Relaxed structures: Pb3Cd2S3Te2

In Pb3Cd2S3Te2, every Cd atom was replaced by Zn or Hg. Each began in the structure of Pb3Cd2S3Te2, and the atoms and the lattice relaxed within its symmetry.

Pb3Zn2S3Te2 (R3m), unstable to distortion according to a learned potential, relaxed in PBEsol:
{"group": "R3m", "cell": {"a": 4.071, "c": 50.662}, "sites": [["Pb", "3a", 0, 0, 0.5936], ["Pb", "3a", 0, 0, 0.8084], ["Pb", "3a", 0, 0, 0.9954], ["S", "3a", 0, 0, 0.2946], ["S", "3a", 0, 0, 0.5095], ["S", "3a", 0, 0, 0.8919], ["Te", "3a", 0, 0, 0.0991], ["Te", "3a", 0, 0, 0.7047], ["Zn", "3a", 0, 0, 0.2009], ["Zn", "3a", 0, 0, 0.402]]}

Pb3Zn2S3Te2 (R3m), unstable to distortion according to a learned potential, relaxed in r2SCAN:
{"group": "R3m", "cell": {"a": 4.118, "c": 51.382}, "sites": [["Pb", "3a", 0, 0, 0.5939], ["Pb", "3a", 0, 0, 0.8082], ["Pb", "3a", 0, 0, 0.9956], ["S", "3a", 0, 0, 0.2946], ["S", "3a", 0, 0, 0.5091], ["S", "3a", 0, 0, 0.8921], ["Te", "3a", 0, 0, 0.099], ["Te", "3a", 0, 0, 0.7044], ["Zn", "3a", 0, 0, 0.2011], ["Zn", "3a", 0, 0, 0.402]]}

Pb3Hg2S3Te2 (R3m), unstable to distortion according to a learned potential, relaxed in PBEsol:
{"group": "R3m", "cell": {"a": 4.224, "c": 50.834}, "sites": [["Hg", "3a", 0, 0, 0.5988], ["Hg", "3a", 0, 0, 0.7984], ["Pb", "3a", 0, 0, 0.0065], ["Pb", "3a", 0, 0, 0.1912], ["Pb", "3a", 0, 0, 0.4052], ["S", "3a", 0, 0, 0.1042], ["S", "3a", 0, 0, 0.4928], ["S", "3a", 0, 0, 0.7055], ["Te", "3a", 0, 0, 0.2993], ["Te", "3a", 0, 0, 0.8982]]}

Pb3Hg2S3Te2 (R3m), unstable to distortion according to a learned potential, relaxed in r2SCAN:
{"group": "R3m", "cell": {"a": 4.278, "c": 51.564}, "sites": [["Hg", "3a", 0, 0, 0.599], ["Hg", "3a", 0, 0, 0.7986], ["Pb", "3a", 0, 0, 0.0064], ["Pb", "3a", 0, 0, 0.1915], ["Pb", "3a", 0, 0, 0.4052], ["S", "3a", 0, 0, 0.1037], ["S", "3a", 0, 0, 0.4928], ["S", "3a", 0, 0, 0.7053], ["Te", "3a", 0, 0, 0.2994], ["Te", "3a", 0, 0, 0.898]]}

Pb3Zn2S3Te2 (R3m), held on the lattice of Pb3Cd2S3Te2, relaxed in HSE06:
{"group": "R3m", "cell": {"a": 4.243, "c": 51.809}, "sites": [["Pb", "3a", 0, 0, 0.0017], ["Pb", "3a", 0, 0, 0.1894], ["Pb", "3a", 0, 0, 0.4029], ["S", "3a", 0, 0, 0.1122], ["S", "3a", 0, 0, 0.4959], ["S", "3a", 0, 0, 0.7091], ["Te", "3a", 0, 0, 0.2995], ["Te", "3a", 0, 0, 0.9043], ["Zn", "3a", 0, 0, 0.5922], ["Zn", "3a", 0, 0, 0.7928]]}

Pb3Zn2S3Te2 (R3m), held on the lattice of Pb3Cd2S3Te2, relaxed in PBEsol:
{"group": "R3m", "cell": {"a": 4.201, "c": 51.063}, "sites": [["Pb", "3a", 0, 0, 0.0028], ["Pb", "3a", 0, 0, 0.1899], ["Pb", "3a", 0, 0, 0.4041], ["S", "3a", 0, 0, 0.111], ["S", "3a", 0, 0, 0.4939], ["S", "3a", 0, 0, 0.7078], ["Te", "3a", 0, 0, 0.2978], ["Te", "3a", 0, 0, 0.9033], ["Zn", "3a", 0, 0, 0.5945], ["Zn", "3a", 0, 0, 0.7948]]}

Pb3Zn2S3Te2 (R3m), held on the lattice of Pb3Cd2S3Te2, relaxed in r2SCAN:
{"group": "R3m", "cell": {"a": 4.249, "c": 51.861}, "sites": [["Pb", "3a", 0, 0, 0.0018], ["Pb", "3a", 0, 0, 0.1893], ["Pb", "3a", 0, 0, 0.4032], ["S", "3a", 0, 0, 0.1123], ["S", "3a", 0, 0, 0.4956], ["S", "3a", 0, 0, 0.7092], ["Te", "3a", 0, 0, 0.2995], ["Te", "3a", 0, 0, 0.9043], ["Zn", "3a", 0, 0, 0.592], ["Zn", "3a", 0, 0, 0.7928]]}
